Relaxed structures: Ga2SeTe2

In Ga2SeTe2, a fraction x of the Se atoms was replaced by S. Every composition used one cell of 10 atoms with 2 of these sites, and the atoms and the lattice relaxed.

Ga2SeTe2 (Cc), relaxed in GAM (VASP):
{"group": "Cc", "cell": {"a": 12.895, "b": 7.304, "c": 8.226, "beta": 120.8}, "sites": [["Ga", "4a", 0.1557, 0.3944, 0.4965], ["Ga", "4a", 0.4989, 0.4437, 0.5021], ["Se", "4a", 0.1919, 0.0913, 0.6277], ["Te", "4a", 0.0196, 0.4143, 0.111], ["Te", "4a", 0.3577, 0.397, 0.1189]]}

Ga2SeTe2 (Cc), relaxed in vdW-DF-cx (SIESTA):
{"group": "Cc", "cell": {"a": 12.317, "b": 7.098, "c": 7.96, "beta": 120.77}, "sites": [["Ga", "4a", 0, 0.0564, 0.9988], ["Ga", "4a", 0.1555, 0.3966, 0.4985], ["Se", "4a", 0.2048, 0.0876, 0.6397], ["Te", "4a", 0.0082, 0.4175, 0.1085], ["Te", "4a", 0.3552, 0.3774, 0.1105]]}

Ga4SeSTe4 (P1), relaxed in PBEsol (our DFT code):
10
Lattice="-4.6772 -3.8934 -3.502 -4.6584 -3.8728 3.4537 -1.2106 7.7873 0.0196" pbc="T T T"
Ga -4.681 -3.895 -3.112
Te -8.142 -5.759 -0.885
Ga -6.71 -1.195 -0.79
Te -4.881 -3.102 -0.593
Se -2.081 -0.535 -0.592
Te -5.516 0.792 0.562
S -2.568 3.354 0.647
Ga -6.133 -5.088 0.69
Te -8.728 -1.875 0.781
Ga -5.304 0.01 3.091

Ga4SeSTe4 (P1), relaxed in GAM (VASP):
10
Lattice="-4.9546 -4.0858 -3.6498 -4.9245 -4.0558 3.5765 -1.2422 8.1169 0.0281" pbc="T T T"
Ga -4.955 -4.062 -3.252
Te -8.637 -6.009 -0.831
Ga -7.083 -1.295 -0.848
Te -5.263 -3.318 -0.655
Se -2.09 -0.547 -0.642
Te -5.912 0.741 0.601
Te -9.244 -1.956 0.677
Ga -7.739 2.757 0.747
S -2.553 3.514 0.712
Ga -5.575 0.013 3.21

Ga4SeSTe4 (P1), relaxed in vdW-DF-cx (SIESTA):
10
Lattice="-4.708 -3.9221 -3.5434 -4.692 -3.9026 3.4997 -1.2264 7.855 0.0191" pbc="T T T"
Ga -5.931 3.919 -3.126
Te -8.192 -5.812 -0.912
Ga -6.763 -1.201 -0.803
Te -4.893 -3.113 -0.6
Se -2.117 -0.52 -0.601
Te -5.54 0.812 0.575
Ga -6.175 -5.125 0.699
S -2.629 3.394 0.652
Te -8.78 -1.898 0.821
Ga -5.354 0.004 3.136

Ga2STe2 (Cc), relaxed in r2SCAN (our DFT code):
{"group": "Cc", "cell": {"a": 12.286, "b": 6.99, "c": 7.955, "beta": 120.78}, "sites": [["Ga", "4a", 0.0036, 0.0529, 0.0031], ["Ga", "4a", 0.1558, 0.3872, 0.5005], ["S", "4a", 0.1906, 0.0911, 0.6206], ["Te", "4a", 0.0163, 0.4149, 0.1135], ["Te", "4a", 0.3575, 0.3918, 0.1183]]}

Ga2STe2 (Cc), relaxed in PBEsol (our DFT code):
{"group": "Cc", "cell": {"a": 12.054, "b": 6.903, "c": 7.875, "beta": 120.98}, "sites": [["Ga", "4a", 0.0045, 0.0534, 0.0027], ["Ga", "4a", 0.1555, 0.3889, 0.5019], ["S", "4a", 0.1971, 0.089, 0.6248], ["Te", "4a", 0.0099, 0.4177, 0.1118], ["Te", "4a", 0.3568, 0.3811, 0.115]]}

Ga2STe2 (Cc), relaxed in GAM (VASP):
{"group": "Cc", "cell": {"a": 12.682, "b": 7.15, "c": 8.201, "beta": 120.84}, "sites": [["Ga", "4a", 0.0036, 0.0509, 0.0047], ["Ga", "4a", 0.1561, 0.3873, 0.4993], ["S", "4a", 0.1853, 0.0949, 0.6161], ["Te", "4a", 0.0196, 0.4135, 0.114], ["Te", "4a", 0.3591, 0.3954, 0.1221]]}
